Computed properties of Na2TiWN4 (I-4)

Na2TiWN4 was modelled from K2TiWN4 (I-4) by replacing K by Na.

We optimised the atoms and lattice with plane-wave r2SCAN in our DFT code, keeping the symmetry. For comparison we relaxed it with the hybrid HSE06 (our DFT code), PBEsol (our DFT code) and the hybrid PBEsol0+SOC (our DFT code).

Computing times, on virtual CPUs of a shared AMD EPYC server
Method | k-points | One run
r2SCAN (our DFT code) | 7×7×7 | 47 s on 1 CPU
PBEsol (our DFT code) | 7×7×7 | 30 s on 1 CPU
r2SCAN+SOC (our DFT code) | 7×7×7 | 1.7 min on 1 CPU
MS-PBEl (VASP) | 7×7×7 | not given
HSE06 (our DFT code) | 4×4×4 | 62 s on 1 CPU
PBEsol0+SOC (our DFT code) | 3×3×3 | 2.4 min on 2 CPUs
RPA@r2SCAN (VASP) | n/a | not given
PBEsol+DMFT (w2dynamics) | 8×8×8 | not given
One run is the wall time to compute the 8-atom cell from scratch, at fixed geometry with those k-points, plus any analysis of its bands, orbitals and charges, which differs between methods. Semilocal runs correct the energies, forces and stresses of HSE06 (our DFT code) and PBEsol0+SOC (our DFT code) for a coarse k-mesh, and a single run's time leaves them out. The RPA's time for a cell covers about twenty starts of its program, on the primitive cell and several k-meshes, which count as one run. DMFT's k-points and times are for primitive cells, which can have fewer atoms, and one run covers its bands and all the iterations of its loop.

PBEsol0 is a global hybrid on PBEsol.

Band gap (eV): r2SCAN gives 2.82, HSE06 gives 3.55, PBEsol gives 2.48, PBEsol0+SOC gives 4.24
Formation energy (eV/atom): r2SCAN gives −0.957, HSE06 gives −0.808, PBEsol gives −0.829
Volume per atom (Å³): r2SCAN gives 14.74, HSE06 gives 14.76, PBEsol gives 14.68, PBEsol0+SOC gives 14.43
Mean static permittivity: PBEsol gives 13.4
Bulk modulus (GPa): r2SCAN gives 75, HSE06 gives 74, PBEsol gives 71, PBEsol0+SOC gives 76
Long-wavelength refractive index: PBEsol gives 2.53
Shear modulus (GPa): r2SCAN gives 38, HSE06 gives 40, PBEsol gives 36, PBEsol0+SOC gives 39

In r2SCAN the gap is nearly direct; the valence edge is mainly N p; the conduction edge is mainly Ti d and W d. Dynamical mean-field theory (PBEsol+DMFT in w2dynamics; U = 4.6 eV and J = 0.57 eV on Ti d; a static U of 6 eV on N p) describes the paramagnet at 600 K. Such results depend on U and J, and a gap is typically 0.6 eV off. The paramagnet is an insulator, whose states are 4% Ti d just below the gap and 47% just above. It has a gap of about 3.2 eV and no large unscreened d moment.

At 0 K, PBEsol finds no imaginary vibration at the zone centre. The RPA's numerical error is about 5 meV per atom in a crystal with a clear gap and 15 in one without, or at times three times that, so it doesn't resolve smaller differences. In RPA@r2SCAN (VASP), at the r2SCAN geometry, this crystal's formation energy from the elements is −0.753 eV/atom.

data_Na2TiWN4
_symmetry_space_group_name_H-M 'I-4'
_symmetry_Int_Tables_number 82
_cell_length_a 5.254
_cell_length_b 5.254
_cell_length_c 8.542
_cell_angle_alpha 90
_cell_angle_beta 90
_cell_angle_gamma 90
loop_
_atom_site_label
_atom_site_fract_x
_atom_site_fract_y
_atom_site_fract_z
N1 0.1577 0.2546 0.3734
Na1 0 0 0
Na2 0.5 0 0.25
Ti1 0 0 0.5
W1 0 0.5 0.25

Na has 4 N at 2.46 to 2.48 Å; Ti has 4 N at 1.91 Å; W has 4 N at 1.86 Å.